Computed properties of Mn2Fe5Pd3 (P2/m)

Mn2Fe5Pd3 was built from Mn2Fe5Ni3 (P2/m; itself made from NiFe by substitution) by replacing Ni by Pd.

Method
Structure relaxed by PBEsol in our DFT code. Also run on that structure: r2SCAN (VASP). Relaxed separately: the machine-learned potential MACE-MPA-0.

Computing times, on virtual CPUs of a shared AMD EPYC server
Method | k-points | One run
PBEsol (our DFT code) | 7×12×3 | 95 s on 2 CPUs
r2SCAN (VASP) | 7×12×3 | not given
MACE-MPA-0 | n/a | under 1 s on 1 CPU
PBEsol+DMFT (w2dynamics) | 14×8×4 | not given
One run is the wall time to compute the 10-atom cell from scratch, at fixed geometry with those k-points, plus any analysis of its bands, orbitals and charges, which differs between methods. DMFT's k-points and times are for primitive cells, which can have fewer atoms, and one run covers its bands and all the iterations of its loop.

The formation energy's elemental references include antiferromagnetic fcc Mn. The density of states is a broadened average over interpolated bands, and can be 20% or more from the value at the Fermi level itself. The spins were started parallel, and another order may lie lower.

Properties
Property | Method and value
Formation energy (eV/atom) | MACE-MPA-0 gives 0.056
Spin moment per atom (μB) | r2SCAN gives 2.24
Volume per atom (Å³) | MACE-MPA-0 gives 13.08
Bulk modulus (GPa) | MACE-MPA-0 gives 125
Density of states at E_F (states/eV per atom) | r2SCAN gives 0.57

The hybrid HSE06 in our DFT code has no result, as its electronic state failed the program's own checks. Dynamical mean-field theory (PBEsol+DMFT in w2dynamics; U = 6.6 eV and J = 0.82 eV on Fe d; U = 6 eV and J = 0.76 eV on Mn d; U = 5.1 eV and J = 0.7 eV on Pd d) describes the paramagnet at 600 K. Such results depend on U and J. The paramagnet is a bad metal, in which d electrons of Fe scatter too strongly to form quasiparticles, so it has no mass enhancement. It has unscreened d moments of up to 2.6 μB.

Stability
At 0 K, MACE-MPA-0 finds no imaginary vibration in a supercell of 80 atoms. In PBEsol it is unstable against its elements.

Structure
data_Mn2Fe5Pd3
_symmetry_space_group_name_H-M 'P2/m'
_symmetry_Int_Tables_number 10
_cell_length_a 4.485
_cell_length_b 2.585
_cell_length_c 10.614
_cell_angle_alpha 90
_cell_angle_beta 98.25
_cell_angle_gamma 90
loop_
_atom_site_label
_atom_site_fract_x
_atom_site_fract_y
_atom_site_fract_z
Mn1 0.1924 0.5 0.5933
Fe1 0.2961 0 0.4099
Fe2 0.0874 0 0.7881
Fe3 0.5 0 0
Pd1 0.4135 0.5 0.2074
Pd2 0 0.5 0